Crystal record: NdPb2VO6 (C2/c)

The starting structure is that of TmPb2SbO6 (C2/c), with Tm replaced by Nd, and Sb replaced by V.

VASP relaxed the atoms and the lattice in PBE+U, with PBE PAW potentials (O, V_pv, Nd_3, Pb_d), a 520 eV cutoff, Gaussian smearing of 0.05 eV, U = 3.25 eV on V d and 5×5×2 k-points along the computed cell's own vectors. r2SCAN was run once at that geometry, with no U, from the same starting spins. The spins are collinear and spin–orbit coupling is left out, so no moment has an orbital part. An atom's moment is the part within a sphere round it, so the atoms' moments needn't add up to the cell's.

Computing times, on virtual CPUs of a shared Intel Xeon server
Method | k-points | Work | Runs | Total CPU time
PBE+U (VASP) | 5×5×2 | 1 cell of 20 atoms, relaxed | 5 | 90 min
r2SCAN (VASP) | 5×5×2 | 1 cell of 20 atoms, fixed geometry | 1 | 55 min
A total includes any relaxation, mostly from another method's geometry, and further runs for band edges, spin states, other properties or references, whose cells and meshes can differ.

A machine-learned potential finds that the relaxed structure, once disturbed, distorts and gains about 20 meV per atom or more. The 4f electrons of Nd are frozen in the core, as in Nd³⁺, so no computed moment includes theirs. By Hund's rules the free ion has 3.27 μB, from spin and orbit together, and a crystal's field can lower that. The PBE+U formation energy is against the pure elements, each relaxed by the same method but with no U on V. It includes the fitted corrections of Wang et al. (2021) that the Materials Project uses: −0.687 eV for each O and −1.700 eV for each V. In a test on known compounds, such values lay typically 0.05 eV per atom from measured enthalpies, and over 0.18 in one case of ten. It doesn't show whether the crystal is stable against other compounds.

The crystal is monoclinic (C2/c). Its 20-atom cell in extended XYZ format, in Å:
20
Lattice="5.0935 -2.8448 0.0134 5.0935 2.8448 0.0134 -3.2114 0 10.0482" pbc="T T T"
O 1.52 -0.203 5.945
O 3.85 -0.203 9.154
O 5.456 0.203 4.13
O 3.126 0.203 0.921
O -1.137 -0.375 8.563
O 6.507 -0.375 6.536
O 8.112 0.375 1.512
O 0.469 0.375 3.539
O 5.866 1.713 0.763
O 2.715 1.713 4.288
O 1.109 -1.713 9.312
O 4.261 -1.713 5.787
V 2.547 -1.422 0.007
V 0.941 1.422 5.031
Nd 4.291 1.487 2.525
Nd 2.685 -1.487 7.55
Pb 6.056 -1.49 1.105
Pb 2.526 -1.49 3.946
Pb 0.92 1.49 8.97
Pb 4.45 1.49 6.129

Spin moments in μB, without the 4f electrons of Nd, in the same order of atoms:
PBE+U: 0.00 0.00 0.00 0.00 0.00 0.00 0.00 0.00 0.00 0.00 0.00 0.00 0.00 0.00 0.00 0.00 0.00 0.00 0.00 0.00
r2SCAN: 0.00 0.00 0.00 0.00 0.00 0.00 0.00 0.00 0.00 0.00 0.00 0.00 0.00 0.00 0.00 0.00 0.00 0.00 0.00 0.00

Net spin moment of the 20-atom cell, without the 4f electrons of Nd: PBE+U gives 0.00 μB, r2SCAN gives 0.00 μB
Formation energy: PBE+U gives −2.325 eV/atom
Volume: PBE+U gives 14.57 Å³ per atom

In PBE+U the state given has no atom with a moment of 0.1 μB or more, and a gap at the computed k-points. Its spins started with sizes of 3 μB on V. The crystal was first relaxed from a start with parallel spins, and one other pattern of signs was then tried at that geometry. That ended with much the same moments as the first. An order that wasn't tried may lie lower. The relaxation kept the symmetry of the atoms and their starting spins. Any distortions of under 0.02 Å were then averaged out.